Relaxed structures: Ag3PS4

Biaxial strain was applied to Ag3PS4 in the (111) plane. Positive strain is tensile. Indices refer to the conventional cell of the ordered crystal (P-43m). The atoms and the rest of the lattice relaxed, so that the only stress is the imposed one.

Ag3PS4 (P-43m), relaxed in HSE06 (our DFT code):
{"group": "P-43m", "cell": {"a": 5.62}, "sites": [["Ag", "3c", 0, 0.5, 0.5], ["P", "1a", 0, 0, 0], ["S", "4e", 0.2115, 0.2115, 0.2115]]}

Ag3PS4 (P-43m), relaxed in LDA (VASP):
{"group": "P-43m", "cell": {"a": 5.449}, "sites": [["Ag", "3c", 0, 0.5, 0.5], ["P", "1a", 0, 0, 0], ["S", "4e", 0.2194, 0.2194, 0.2194]]}

Ag3PS4 (P-43m), relaxed in SOGGA11 (VASP):
{"group": "P-43m", "cell": {"a": 5.811}, "sites": [["Ag", "3c", 0, 0.5, 0.5], ["P", "1a", 0, 0, 0], ["S", "4e", 0.207, 0.207, 0.207]]}

Ag3PS4 (P-43m), relaxed in CAM-B3LYP (VASP):
{"group": "P-43m", "cell": {"a": 5.653}, "sites": [["Ag", "3c", 0, 0.5, 0.5], ["P", "1a", 0, 0, 0], ["S", "4e", 0.2097, 0.2097, 0.2097]]}

Ag3PS4 (P-43m), +0.5% biaxial strain in the (111) plane, relaxed in HSE06 (our DFT code):
{"group": "R3m", "cell": {"a": 7.988, "c": 9.679}, "sites": [["Ag", "9b", 0.1669, 0.3339, 0.3342], ["P", "3a", 0, 0, 0.0001], ["S", "3a", 0, 0, 0.7871], ["S", "9b", 0.0523, 0.5261, 0.7367]]}

Ag3PS4 (P-43m), +0.5% biaxial strain in the (111) plane, relaxed in PBEsol (our DFT code):
{"group": "R3m", "cell": {"a": 7.828, "c": 9.484}, "sites": [["Ag", "9b", 0.1667, 0.3334, 0.3344], ["P", "3a", 0, 0, 0], ["S", "3a", 0, 0, 0.7807], ["S", "9b", 0.0438, 0.5219, 0.7387]]}

Ag3PS4 (P-43m), +0.5% biaxial strain in the (111) plane, relaxed in r2SCAN (our DFT code):
{"group": "R3m", "cell": {"a": 7.941, "c": 9.62}, "sites": [["Ag", "9b", 0.1667, 0.3334, 0.3344], ["P", "3a", 0, 0, 0.9999], ["S", "3a", 0, 0, 0.785], ["S", "9b", 0.0498, 0.5249, 0.7373]]}

Ag3PS4 (P-43m), +0.5% biaxial strain in the (111) plane, relaxed in SOGGA11 (VASP):
{"group": "R3m", "cell": {"a": 8.263, "c": 10.011}, "sites": [["Ag", "9b", 0.1675, 0.3349, 0.3335], ["P", "3a", 0, 0, 0.0007], ["S", "3a", 0, 0, 0.7921], ["S", "9b", 0.0583, 0.5292, 0.7355]]}

Ag3PS4 (P-43m), +0.5% biaxial strain in the (111) plane, relaxed in CAM-B3LYP (VASP):
{"group": "R3m", "cell": {"a": 8.036, "c": 9.758}, "sites": [["Ag", "9b", 0.167, 0.3339, 0.334], ["P", "3a", 0, 0, 0.0001], ["S", "3a", 0, 0, 0.7893], ["S", "9b", 0.0547, 0.5273, 0.7362]]}

Ag3PS4 (P-43m), +1% biaxial strain in the (111) plane, relaxed in HSE06 (our DFT code):
{"group": "R3m", "cell": {"a": 8.028, "c": 9.627}, "sites": [["Ag", "9b", 0.1672, 0.3344, 0.335], ["P", "3a", 0, 0, 0.0003], ["S", "3a", 0, 0, 0.7858], ["S", "9b", 0.0532, 0.5266, 0.7363]]}

Ag3PS4 (P-43m), +1% biaxial strain in the (111) plane, relaxed in PBEsol (our DFT code):
{"group": "R3m", "cell": {"a": 7.867, "c": 9.431}, "sites": [["Ag", "9b", 0.1669, 0.3337, 0.3353], ["P", "3a", 0, 0, 0.0002], ["S", "3a", 0, 0, 0.7793], ["S", "9b", 0.0446, 0.5223, 0.7382]]}

Ag3PS4 (P-43m), +1% biaxial strain in the (111) plane, relaxed in r2SCAN (our DFT code):
{"group": "R3m", "cell": {"a": 7.98, "c": 9.565}, "sites": [["Ag", "9b", 0.1668, 0.3336, 0.3354], ["P", "3a", 0, 0, 0], ["S", "3a", 0, 0, 0.7834], ["S", "9b", 0.0507, 0.5253, 0.7368]]}

Ag3PS4 (P-43m), +1% biaxial strain in the (111) plane, relaxed in SOGGA11 (VASP):
{"group": "R3m", "cell": {"a": 8.304, "c": 9.963}, "sites": [["Ag", "9b", 0.1682, 0.3364, 0.3337], ["P", "3a", 0, 0, 0.0014], ["S", "3a", 0, 0, 0.7913], ["S", "9b", 0.0592, 0.5296, 0.7354]]}

Ag3PS4 (P-43m), +1% biaxial strain in the (111) plane, relaxed in CAM-B3LYP (VASP):
{"group": "R3m", "cell": {"a": 8.076, "c": 9.687}, "sites": [["Ag", "9b", 0.1674, 0.3348, 0.3348], ["P", "3a", 0, 0, 0.0004], ["S", "3a", 0, 0, 0.7877], ["S", "9b", 0.0555, 0.5278, 0.7358]]}

Ag3PS4 (P-43m), +1.5% biaxial strain in the (111) plane, relaxed in HSE06 (our DFT code):
{"group": "R3m", "cell": {"a": 8.067, "c": 9.574}, "sites": [["Ag", "9b", 0.1676, 0.3352, 0.3357], ["P", "3a", 0, 0, 0.0006], ["S", "3a", 0, 0, 0.7846], ["S", "9b", 0.054, 0.527, 0.736]]}

Ag3PS4 (P-43m), +1.5% biaxial strain in the (111) plane, relaxed in PBEsol (our DFT code):
{"group": "R3m", "cell": {"a": 7.906, "c": 9.378}, "sites": [["Ag", "9b", 0.167, 0.3341, 0.3362], ["P", "3a", 0, 0, 0.0004], ["S", "3a", 0, 0, 0.7781], ["S", "9b", 0.0453, 0.5226, 0.7376]]}

Ag3PS4 (P-43m), +1.5% biaxial strain in the (111) plane, relaxed in r2SCAN (our DFT code):
{"group": "R3m", "cell": {"a": 8.02, "c": 9.511}, "sites": [["Ag", "9b", 0.167, 0.334, 0.3363], ["P", "3a", 0, 0, 0.0001], ["S", "3a", 0, 0, 0.782], ["S", "9b", 0.0515, 0.5258, 0.7364]]}

Ag3PS4 (P-43m), +1.5% biaxial strain in the (111) plane, relaxed in LDA (VASP):
{"group": "R3m", "cell": {"a": 7.822, "c": 9.277}, "sites": [["Ag", "9b", 0.1669, 0.3338, 0.3364], ["P", "3a", 0, 0, 0.0003], ["S", "3a", 0, 0, 0.7762], ["S", "9b", 0.043, 0.5215, 0.7381]]}

Ag3PS4 (P-43m), +1.5% biaxial strain in the (111) plane, relaxed in SOGGA11 (VASP):
{"group": "R3m", "cell": {"a": 8.345, "c": 9.915}, "sites": [["Ag", "9b", 0.169, 0.338, 0.3337], ["P", "3a", 0, 0, 0.0022], ["S", "3a", 0, 0, 0.7905], ["S", "9b", 0.0602, 0.5301, 0.7354]]}

Ag3PS4 (P-43m), +1.5% biaxial strain in the (111) plane, relaxed in CAM-B3LYP (VASP):
{"group": "R3m", "cell": {"a": 8.116, "c": 9.639}, "sites": [["Ag", "9b", 0.1678, 0.3355, 0.3354], ["P", "3a", 0, 0, 0.0007], ["S", "3a", 0, 0, 0.7866], ["S", "9b", 0.0564, 0.5282, 0.7355]]}

Ag3PS4 (P-43m), +1.5% biaxial strain in the (111) plane, other dimensions held, relaxed in HSE06 (our DFT code):
{"group": "R3m", "cell": {"a": 8.067, "c": 9.734}, "sites": [["Ag", "9b", 0.1673, 0.3346, 0.3343], ["P", "3a", 0, 0, 0.0004], ["S", "3a", 0, 0, 0.7878], ["S", "9b", 0.054, 0.527, 0.7363]]}

Ag3PS4 (P-43m), +1.5% biaxial strain in the (111) plane, other dimensions held, relaxed in PBEsol (our DFT code):
{"group": "R3m", "cell": {"a": 7.906, "c": 9.539}, "sites": [["Ag", "9b", 0.167, 0.334, 0.3345], ["P", "3a", 0, 0, 0.0003], ["S", "3a", 0, 0, 0.7813], ["S", "9b", 0.0452, 0.5226, 0.7383]]}

Ag3PS4 (P-43m), +1.5% biaxial strain in the (111) plane, other dimensions held, relaxed in r2SCAN (our DFT code):
{"group": "R3m", "cell": {"a": 8.02, "c": 9.677}, "sites": [["Ag", "9b", 0.1669, 0.3339, 0.3346], ["P", "3a", 0, 0, 0.0001], ["S", "3a", 0, 0, 0.7856], ["S", "9b", 0.0514, 0.5257, 0.7368]]}

Ag3PS4 (P-43m), +1.5% biaxial strain in the (111) plane, other dimensions held, relaxed in SOGGA11 (VASP):
{"group": "R3m", "cell": {"a": 8.345, "c": 10.07}, "sites": [["Ag", "9b", 0.168, 0.336, 0.3334], ["P", "3a", 0, 0, 0.0012], ["S", "3a", 0, 0, 0.793], ["S", "9b", 0.0604, 0.5302, 0.7352]]}

Ag3PS4 (P-43m), +1.5% biaxial strain in the (111) plane, other dimensions held, relaxed in CAM-B3LYP (VASP):
{"group": "R3m", "cell": {"a": 8.116, "c": 9.793}, "sites": [["Ag", "9b", 0.1674, 0.3348, 0.3342], ["P", "3a", 0, 0, 0.0005], ["S", "3a", 0, 0, 0.7896], ["S", "9b", 0.0564, 0.5282, 0.7358]]}
